Au3Ag2Cu2In2 (P3m1)

The starting structure is that of AuIn2 (Fm-3m), with 1/3 of the In replaced by Cu and 1/3 of the In replaced by Ag in one ordered arrangement.

How was it computed?
VASP relaxed the cell in PBEsol, with PBE PAW potentials (Cu, Ag, In_d, Au), a 500 eV cutoff, Gaussian smearing of 0.1 eV. A copy was also relaxed with the machine-learned potential MACE-MPA-0.

Computing times, on virtual CPUs of a shared server
Method | k-points | One run
PBEsol (VASP) | 8×8×4 | not given
MS2 (GPAW) | 8×8×4 | 16 min on 8 CPUs
MACE-MPA-0 | n/a | under 1 s on 1 CPU
One run is the wall time to compute the 9-atom cell from scratch, at fixed geometry with those k-points, plus any analysis of its bands, orbitals and charges, which differs between methods.

A machine-learned potential finds that this structure, once disturbed, distorts and gains at least 20 meV per atom. The density of states is a broadened average over interpolated bands, and can be 20% or more from the value at the Fermi level itself.

What does the calculation predict?
Formation energy (eV/atom): PBEsol gives −0.064, MACE-MPA-0 gives −0.051
Volume per atom (Å³): PBEsol gives 16.61, MACE-MPA-0 gives 17.53
Density of states at E_F (states/eV per atom): PBEsol gives 0.27

It has no band gap in PBEsol.

What is known of its stability?
At 0 K, MACE-MPA-0 finds almost no stiffness against one strain.

Where are the atoms?
The crystal is trigonal (P3m1). Its primitive cell in fractional coordinates:
a, b, c = 4.523, 4.523, 8.436 Å; α, β, γ = 90°, 90°, 120°
Cu 0 0 0.6553
Cu 0.3333 0.6667 0.9066
Ag 0.6667 0.3333 0.4465
Ag 0 0 0.3333
In 0.6667 0.3333 0.1057
In 0.3333 0.6667 0.5832
Au 0 0 0.9626
Au 0.6667 0.3333 0.7757
Au 0.3333 0.6667 0.2312